Relaxed structures: WRh2Co

In WRh2Co, every W atom was replaced by Nb or Ta. Each began in the structure of WRh2Co, and the atoms and the lattice relaxed within its symmetry.

WRh2Co (Ama2), spin-polarized, relaxed in PBEsol:
{"group": "Ama2", "cell": {"a": 4.25, "b": 9.232, "c": 5.333}, "sites": [["Co", "4b", 0.25, 0.4201, 0.2618], ["Rh", "4b", 0.25, 0.1647, 0.5153], ["Rh", "4b", 0.25, 0.4175, 0.7604], ["W", "4b", 0.25, 0.1625, 0.9999]]}

NbRh2Co (Ama2), relaxed in r2SCAN (doubtful: the cells may be in different spin or electronic states, so their differences needn't come from the stated change):
{"group": "Ama2", "cell": {"a": 4.332, "b": 9.359, "c": 5.38}, "sites": [["Co", "4b", 0.25, 0.0776, 0.2459], ["Nb", "4b", 0.25, 0.3363, 0.4972], ["Rh", "4b", 0.25, 0.0817, 0.7359], ["Rh", "4b", 0.25, 0.3379, 0.9837]]}

NbRh2Co (Ama2), relaxed in HSE12 (doubtful: the cells may be in different spin or electronic states, so their differences needn't come from the stated change):
{"group": "Ama2", "cell": {"a": 4.288, "b": 9.328, "c": 5.354}, "sites": [["Co", "4b", 0.25, 0.0748, 0.2483], ["Nb", "4b", 0.25, 0.3365, 0.4961], ["Rh", "4b", 0.25, 0.0812, 0.7354], ["Rh", "4b", 0.25, 0.337, 0.9827]]}

NbRh2Co (Ama2), relaxed in HSE06 (doubtful: the cells may be in different spin or electronic states, so their differences needn't come from the stated change):
{"group": "Ama2", "cell": {"a": 4.301, "b": 9.326, "c": 5.352}, "sites": [["Co", "4b", 0.25, 0.0762, 0.2475], ["Nb", "4b", 0.25, 0.3363, 0.4965], ["Rh", "4b", 0.25, 0.0816, 0.7355], ["Rh", "4b", 0.25, 0.3376, 0.9831]]}

TaRh2Co (Ama2), relaxed in r2SCAN (doubtful: the cells may be in different spin or electronic states, so their differences needn't come from the stated change):
{"group": "Ama2", "cell": {"a": 4.332, "b": 9.35, "c": 5.376}, "sites": [["Co", "4b", 0.25, 0.0778, 0.2456], ["Rh", "4b", 0.25, 0.0818, 0.7362], ["Rh", "4b", 0.25, 0.3376, 0.9839], ["Ta", "4b", 0.25, 0.336, 0.4969]]}

TaRh2Co (Ama2), relaxed in HSE12 (doubtful: the cells may be in different spin or electronic states, so their differences needn't come from the stated change):
{"group": "Ama2", "cell": {"a": 4.301, "b": 9.316, "c": 5.353}, "sites": [["Co", "4b", 0.25, 0.0754, 0.2482], ["Rh", "4b", 0.25, 0.0813, 0.7352], ["Rh", "4b", 0.25, 0.337, 0.9832], ["Ta", "4b", 0.25, 0.336, 0.4959]]}

TaRh2Co (Ama2), relaxed in HSE06 (doubtful: the cells may be in different spin or electronic states, so their differences needn't come from the stated change):
{"group": "Ama2", "cell": {"a": 4.31, "b": 9.324, "c": 5.356}, "sites": [["Co", "4b", 0.25, 0.0764, 0.2474], ["Rh", "4b", 0.25, 0.0816, 0.7355], ["Rh", "4b", 0.25, 0.3375, 0.9834], ["Ta", "4b", 0.25, 0.3359, 0.4963]]}

TaRh2Co (Ama2), held on the lattice of WRh2Co, relaxed in PBEsol:
{"group": "Ama2", "cell": {"a": 4.25, "b": 9.232, "c": 5.333}, "sites": [["Co", "4b", 0.25, 0.4216, 0.2548], ["Rh", "4b", 0.25, 0.1621, 0.5159], ["Rh", "4b", 0.25, 0.4179, 0.764], ["Ta", "4b", 0.25, 0.1637, 0.0026]]}

TaRh2Co (Ama2), held on the lattice of WRh2Co, relaxed in r2SCAN:
{"group": "Ama2", "cell": {"a": 4.295, "b": 9.307, "c": 5.344}, "sites": [["Co", "4b", 0.25, 0.0778, 0.2454], ["Rh", "4b", 0.25, 0.0818, 0.7363], ["Rh", "4b", 0.25, 0.3376, 0.9839], ["Ta", "4b", 0.25, 0.336, 0.497]]}

TaRh2Co (Ama2), held on the lattice of WRh2Co, relaxed in HSE12:
{"group": "Ama2", "cell": {"a": 4.328, "b": 9.377, "c": 5.319}, "sites": [["Co", "4b", 0.25, 0.075, 0.2481], ["Rh", "4b", 0.25, 0.0809, 0.7357], ["Rh", "4b", 0.25, 0.337, 0.9834], ["Ta", "4b", 0.25, 0.3353, 0.4954]]}

TaRh2Co (Ama2), held on the lattice of WRh2Co, relaxed in HSE06:
{"group": "Ama2", "cell": {"a": 4.312, "b": 9.348, "c": 5.337}, "sites": [["Co", "4b", 0.25, 0.0762, 0.2473], ["Rh", "4b", 0.25, 0.0814, 0.7357], ["Rh", "4b", 0.25, 0.3375, 0.9835], ["Ta", "4b", 0.25, 0.3357, 0.4961]]}
